Relaxed structures: GaAl4Sb5

A uniaxial stress strained GaAl4Sb5 along [010]. Positive strain is tensile. Indices refer to the conventional cell of the ordered crystal (Imm2). On the cubic axes of the simpler crystal in which Al and Ga aren't told apart, [010] is of the type <110>. The atoms and the rest of the lattice relaxed, so that the only stress is the imposed one.

GaAl4Sb5 (Imm2), -1% uniaxial strain along [010], relaxed in PBEsol (VASP):
{"group": "Imm2", "cell": {"a": 4.362, "b": 21.556, "c": 6.18}, "sites": [["Al", "4d", 0, 0.1996, 0.9987], ["Al", "4d", 0, 0.4004, 0.9992], ["Ga", "2a", 0, 0, 0.9994], ["Sb", "2b", 0, 0.5, 0.254], ["Sb", "4d", 0, 0.0993, 0.2503], ["Sb", "4d", 0, 0.2999, 0.25]]}

GaAl4Sb5 (Imm2), +1% uniaxial strain along [010], relaxed in PBEsol (VASP):
{"group": "Imm2", "cell": {"a": 4.358, "b": 21.991, "c": 6.121}, "sites": [["Al", "4d", 0, 0.1996, 0.0004], ["Al", "4d", 0, 0.4004, 0.0009], ["Ga", "2a", 0, 0, 0.0007], ["Sb", "2b", 0, 0.5, 0.2522], ["Sb", "4d", 0, 0.0992, 0.2488], ["Sb", "4d", 0, 0.2999, 0.2484]]}

GaAl4Sb5 (Imm2), +2% uniaxial strain along [010], relaxed in PBEsol (VASP):
{"group": "Imm2", "cell": {"a": 4.357, "b": 22.209, "c": 6.091}, "sites": [["Al", "4d", 0, 0.1995, 0.0013], ["Al", "4d", 0, 0.4004, 0.0017], ["Ga", "2a", 0, 0, 0.0013], ["Sb", "2b", 0, 0.5, 0.2513], ["Sb", "4d", 0, 0.0992, 0.2481], ["Sb", "4d", 0, 0.2999, 0.2476]]}

GaAl4Sb5 (Imm2), +2% uniaxial strain along [010], other dimensions held, relaxed in PBEsol (VASP):
{"group": "Imm2", "cell": {"a": 4.36, "b": 22.209, "c": 6.151}, "sites": [["Al", "4d", 0, 0.1996, 0.9988], ["Al", "4d", 0, 0.4004, 0.9985], ["Ga", "2a", 0, 0, 0.9987], ["Sb", "2b", 0, 0.5, 0.7486], ["Sb", "4d", 0, 0.0992, 0.7518], ["Sb", "4d", 0, 0.2999, 0.7522]]}
